Crystal record: TaNbS4 (P3m1)

TaNbS4 was modelled from TaS2 (P63/mmc) by making a 2 + 2 superlattice of Ta and Nb (0001) planes.

Our DFT code relaxed the cell in r2SCAN+D3(BJ), with our DFT code's soft PAW datasets, plane waves to 500 eV, Gaussian smearing of 0.1 eV. A copy was also relaxed with the hybrid HSE06+D3(BJ) (our DFT code) and rVV10 (our DFT code).

Computing times, on virtual CPUs of a shared AMD EPYC server
Method | k-points | One run
r2SCAN+D3(BJ) (our DFT code) | 11×11×2 | 75 s on 1 CPU
r2SCAN+D3(BJ) (VASP) | 11×11×2 | not given
rVV10 (our DFT code) | 11×11×2 | 32 s on 1 CPU
MGGAC (VASP) | 11×11×2 | not given
HSE06+D3(BJ) (our DFT code) | 10×10×2 | 74 s on 6 CPUs
One run is the wall time to compute the 12-atom cell from scratch, at fixed geometry with those k-points, plus any analysis of its bands, orbitals and charges, which differs between methods.

The formation energy's elemental references include the S8 molecule. HSE06+D3(BJ) (our DFT code): In tests on layered crystals, this functional made a layer's own lattice about 1% too small, and put the layers about 3% too close. HSE06+D3(BJ) tends to make a metal's bands too wide and its moments too large, so a GGA is often nearer to measurement. The density of states is a broadened average over interpolated bands, and can be 20% or more from the value at the Fermi level itself.

The crystal is trigonal, P3m1 (No. 156), with a = 3.346 Å, c = 23.693 Å. Its sites are S 1c (2/3, 1/3, 0.0656), 1b (1/3, 2/3, 0.9360), 1b (1/3, 2/3, 0.5635), 1c (2/3, 1/3, 0.4349), 1c (2/3, 1/3, 0.6853), 1b (1/3, 2/3, 0.3149), 1b (1/3, 2/3, 0.1845), 1c (2/3, 1/3, 0.8153); Nb 1a (0, 0, 0.0008), 1a (0, 0, 0.2496); Ta 1a (0, 0, 0.4992), 1a (0, 0, 0.7503).

At 0 K, rVV10 finds no imaginary vibration at the zone centre.

Property | Method and value
Formation energy (eV/atom) | r2SCAN+D3(BJ) gives −1.278, HSE06+D3(BJ) gives −1.267, rVV10 gives −1.159
Volume per atom (Å³) | r2SCAN+D3(BJ) gives 19.14, HSE06+D3(BJ) gives 17.71, rVV10 gives 19.74
Bulk modulus (GPa) | rVV10 gives 52
Density of states within 0.4 eV of E_F (states/eV per atom) | r2SCAN+D3(BJ) gives 0.54, HSE06+D3(BJ) gives 0.43, rVV10 gives 0.58

It has no band gap in r2SCAN+D3(BJ), and the states at the Fermi level are mainly Nb d, Ta d and S p. It has none in HSE06+D3(BJ) either.

A sample of this composition has been made, with a cell that fits R3m (Hotje et al., 2005).